Relaxed structures: SrC2N2S2

In SrC2N2S2, every S atom was replaced by O, Se or Te. Each began in the structure of SrC2N2S2, and the atoms and the lattice relaxed within its symmetry.

SrC2N2Se2 (C2/c), relaxed in PBEsol (VASP):
{"group": "C2/c", "cell": {"a": 10.406, "b": 6.676, "c": 8.114, "beta": 90.23}, "sites": [["C", "8f", 0.1159, 0.3543, 0.3993], ["N", "8f", 0.0566, 0.2143, 0.4476], ["Se", "8f", 0.2061, 0.4373, 0.8264], ["Sr", "4e", 0, 0.091, 0.75]]}

SrC2N2Se2 (C2/c), held on the lattice of SrC2N2S2, relaxed in PBEsol (VASP):
{"group": "C2/c", "cell": {"a": 9.954, "b": 6.517, "c": 8.012, "beta": 90.54}, "sites": [["C", "8f", 0.1153, 0.3633, 0.4018], ["N", "8f", 0.0523, 0.2215, 0.4508], ["Se", "8f", 0.2106, 0.4254, 0.8287], ["Sr", "4e", 0, 0.086, 0.75]]}
